Computed properties of Zr2Fe3Co (P63/mmc)

Zr2Fe3Co was derived from Nb2Fe3Co (P63/mmc) by replacing Nb by Zr.

Method
PBEsol: plane-wave DFT (VASP), gave the structure
MACE-MPA-0: machine-learned potential, relaxed for itself
N12: plane-wave DFT (VASP), at the PBEsol geometry

Computing times, on virtual CPUs of a shared Intel Xeon server
Method | k-points | One run
PBEsol (VASP) | 7×7×4 | not given
N12 (VASP) | 7×7×4 | not given
MACE-MPA-0 | n/a | under 1 s on 1 CPU
PBEsol+DMFT (w2dynamics) | 8×8×4 | 12 min on 8 CPUs
One run is the wall time to compute the 12-atom cell from scratch, at fixed geometry with those k-points, plus any analysis of its bands, orbitals and charges, which differs between methods. DMFT's k-points and times are for primitive cells, which can have fewer atoms, and one run covers its bands and all the iterations of its loop.

N12 is a nonseparable gradient functional of the Minnesota family, fitted to molecules and solids. The density of states is a broadened average over interpolated bands, and can be 20% or more from the value at the Fermi level itself. Bulk Zr2Fe3Co was computed with parallel spins. At its relaxed geometry under PBEsol, one antiparallel start ends about 50 meV per magnetic atom higher, and no other order was tried.

Properties
Property | PBEsol | MACE-MPA-0 | N12
Formation energy (eV/atom) | −0.305 | −0.258 | n/a
Spin moment per atom (μB) | 0.77 | n/a | 0.70
Volume per atom (Å³) | 13.61 | 14.51 | n/a
Bulk modulus (GPa) | n/a | 147 | n/a
Density of states within 0.4 eV of E_F (states/eV per atom) | 1.17 | n/a | 1.20

It has no band gap in PBEsol, and the states at the Fermi level are mainly Fe d and Co d. Dynamical mean-field theory (PBEsol+DMFT in w2dynamics; U = 7.3 eV and J = 0.88 eV on Co d; U = 6.6 eV and J = 0.82 eV on Fe d) describes the paramagnet at 600 K. Such results depend on U and J. The paramagnet is a Fermi liquid. It has a mass enhancement of 1.9 and unscreened d moments of up to 0.8 μB.

Stability
At 0 K, MACE-MPA-0 finds no imaginary vibration in a supercell of 48 atoms.

Structure
The crystal is hexagonal (P63/mmc). Its primitive cell in POSCAR format:
Zr2Fe3Co
1.0
4.8374 0 0
-2.4187 4.1893 0
0 0 8.0607
Fe Co Zr
6 2 4
Direct
0.8324 0.6647 0.25
0.1676 0.3353 0.75
0.1676 0.8324 0.75
0.8324 0.1676 0.25
0.3353 0.1676 0.25
0.6647 0.8324 0.75
0 0 0
0 0 0.5
0.3333 0.6667 0.0635
0.6667 0.3333 0.9365
0.6667 0.3333 0.5635
0.3333 0.6667 0.4365